Relaxed structures: La3Au2Si4

Films of La3Au2Si4 were cut with (001) or (110) faces. Each has the bulk's composition, and bare surfaces. Indices refer to the conventional cell of the ordered crystal (C2/m). The in-plane lattice was held at the bulk's, and all atoms relaxed.

The (001) surface of La3Au2Si4 (C2/m), 8.3 Å film, relaxed in r2SCAN (VASP):
9
Lattice="4.2658 0 0 -2.1329 5.7158 0 0 0 19.5022" pbc="T T F"
Si 0 1.402 6.641
La 0 4.845 6.971
Au 2.133 2.329 7.392
Si 2.133 3.938 9.284
La 0 1.457 9.751
Si 0 4.692 10.218
Au 2.133 0.585 12.11
La 2.133 3.785 12.531
Si 0 1.512 12.861

The (001) surface of La3Au2Si4 (C2/m), 8.3 Å film, relaxed in PBEsol (Quantum ESPRESSO):
9
Lattice="4.2357 0 0 -2.1178 5.6367 0 0 0 19.5022" pbc="T T F"
Si 0 1.289 6.68
La 0 4.712 7.008
Au 2.118 2.246 7.415
Si 2.118 3.871 9.286
La 0 1.437 9.751
Si 0 4.639 10.216
Au 2.118 0.627 12.088
La 2.118 3.798 12.494
Si 0 1.584 12.822

The (110) surface of La3Au2Si4 (C2/m), 7.9 Å film, relaxed in r2SCAN (VASP):
18
Lattice="8.5258 0.0581 0 -0.9264 6.0302 0 0 0 20.0236" pbc="T T F"
Au 1.965 0.445 6.773
La 5.356 0.945 6.868
Si -0.228 1.514 6.915
Si 4.465 3.966 7.773
La 7.533 4.493 7.974
Si 2.449 5.125 8.236
Si 7.533 1.418 9.161
La 2.208 2.045 9.335
Au 5.45 2.613 9.666
Au 1.192 4.907 10.357
La 4.434 5.475 10.689
Si 0.036 0.072 10.863
Si 4.193 2.395 11.788
La 7.635 3.085 12.049
Si 2.177 3.554 12.25
Si 6.87 6.006 13.109
La 2.212 0.545 13.156
Au 5.604 1.044 13.251

The (110) surface of La3Au2Si4 (C2/m), 7.9 Å film, relaxed in PBEsol (Quantum ESPRESSO):
18
Lattice="8.4477 0.0011 0 -0.9576 5.9448 0 0 0 20.0236" pbc="T T F"
Au 1.977 0.468 6.788
La 5.315 0.905 6.894
Si -0.21 1.533 6.929
Si 4.415 3.892 7.79
La 7.45 4.404 7.999
Si 2.383 5.018 8.245
Si 7.461 1.347 9.157
La 2.17 1.997 9.35
Au 5.382 2.534 9.659
Au 1.15 4.829 10.364
La 4.362 5.365 10.673
Si 0.029 0.07 10.866
Si 4.149 2.345 11.779
La 7.53 2.96 12.025
Si 2.117 3.47 12.234
La 2.174 0.513 13.13
Si 6.742 5.829 13.094
Au 5.513 0.95 13.235
